Computed properties of Pt2Co3In3 (P-62m)

This crystal was built from Pd2Au3In3 (P-62m) by replacing Au by Co, then replacing Pd by Pt.

Structure relaxed by r2SCAN in the program VASP. Relaxed separately: PBEsol (VASP) and the machine-learned potential PET-OMat-S.

Computing times, on virtual CPUs of a shared Intel Xeon server
Method | k-points | One run
r2SCAN (VASP) | 7×7×10 | not given
r2SCAN (GPAW) | 7×7×10 | 5.7 min on 8 CPUs
PBEsol (VASP) | 7×7×10 | not given
PET-OMat-S | n/a | under 1 s on 1 CPU
PBEsol+DMFT (w2dynamics) | 12×8×8 | not given
One run is the wall time to compute the 8-atom cell from scratch, at fixed geometry with those k-points, plus any analysis of its bands, orbitals and charges, which differs between methods. DMFT's k-points and times are for primitive cells, which can have fewer atoms, and one run covers its bands and all the iterations of its loop.

A machine-learned potential finds that this structure, once disturbed, distorts and gains at least 9 meV per atom. r2SCAN tends to overstate a metal's moments. The density of states is a broadened average over interpolated bands, and can be 20% or more from the value at the Fermi level itself. Bulk Pt2Co3In3 was computed with parallel spins. At its relaxed geometry under PBEsol, one antiparallel start ends about 95 meV per magnetic atom higher, and no other order was tried. That test may not hold for r2SCAN, which finds much larger moments.

data_Pt2Co3In3
_symmetry_space_group_name_H-M 'P-62m'
_symmetry_Int_Tables_number 189
_cell_length_a 6.295
_cell_length_b 6.295
_cell_length_c 3.946
_cell_angle_alpha 90
_cell_angle_beta 90
_cell_angle_gamma 120
loop_
_atom_site_label
_atom_site_fract_x
_atom_site_fract_y
_atom_site_fract_z
Pt1 0.3333 0.6667 0
In1 0 0.648 0.5
Co1 0 0.2173 0

At 0 K, PET-OMat-S finds it unstable against strain.

Formation energy (eV/atom): r2SCAN gives −0.074, PBEsol gives 0.008, PET-OMat-S gives −0.007
Spin moment per atom (μB): r2SCAN gives 0.67, PBEsol gives 0.48
Volume per atom (Å³): r2SCAN gives 16.93, PBEsol gives 16.15, PET-OMat-S gives 17.04
Density of states at E_F (states/eV per atom): r2SCAN gives 0.52, PBEsol gives 0.89

It has no band gap in r2SCAN. Dynamical mean-field theory (PBEsol+DMFT in w2dynamics; U = 7.3 eV and J = 0.88 eV on Co d) describes the paramagnet at 600 K. Such results depend on U and J. The paramagnet is a metal whose quasiparticles are damped, so its mass enhancement is rough. It has a mass enhancement of 4.1 and unscreened d moments of up to 1.2 μB.